Relaxed structures: Ag2Al

Films of Ag2Al were cut with (001) or (110) faces. Each has the bulk's composition, and bare surfaces. Indices refer to the conventional cell of the ordered crystal (C2/c). On the hexagonal axes of the simpler crystal in which Al and Ag aren't told apart, (001) is of the type {0001} and (110) is of the type {11-21}. The in-plane lattice was held at the bulk's, and all atoms relaxed.

Ag2Al (C2/c), relaxed in r2SCAN+rVV10:
{"group": "C2/c", "cell": {"a": 8.436, "b": 4.99, "c": 5.455, "beta": 121.94}, "sites": [["Ag", "8f", 0.1691, 0.0932, 0.7468], ["Al", "4e", 0, 0.4092, 0.25]]}

The (001) surface of Ag2Al (C2/c), 11.5 Å film, relaxed in r2SCAN+rVV10:
15
Lattice="4.9005 -0.0084 0 -2.3529 4.2986 0 0 0 22.2436" pbc="T T F"
Ag 4.437 0.798 6.403
Ag 1.999 2.279 6.448
Al -0.424 3.69 6.427
Ag 2.708 0.74 8.786
Ag 0.233 2.21 8.81
Al 2.763 3.644 8.757
Al 4.325 0.842 11.122
Ag 1.95 2.293 11.082
Ag -0.518 3.758 11.161
Ag 0.231 2.211 13.434
Al 2.632 0.82 13.487
Ag 2.657 3.672 13.458
Ag 4.232 0.92 15.84
Al 1.845 2.343 15.817
Ag -0.554 3.794 15.796

The (110) surface of Ag2Al (C2/c), 8.2 Å film, relaxed in PBEsol (doubtful: this method may have relaxed the cell to another structure than the given one):
12
Lattice="4.8795 -0.0005 0 -2.3644 4.853 0 0 0 20.3815" pbc="T T F"
Al 3.203 2.877 6.912
Ag 4.099 0.293 7.066
Ag 0.801 2.538 7.8
Ag -0.699 4.833 8.37
Ag 3.366 1.89 9.409
Al 1.911 4.168 9.736
Al 0.992 1.58 10.645
Ag -0.462 3.858 10.972
Ag 3.602 0.915 12.012
Ag 2.102 3.21 12.582
Ag 1.169 0.602 13.315
Al -0.3 2.871 13.47
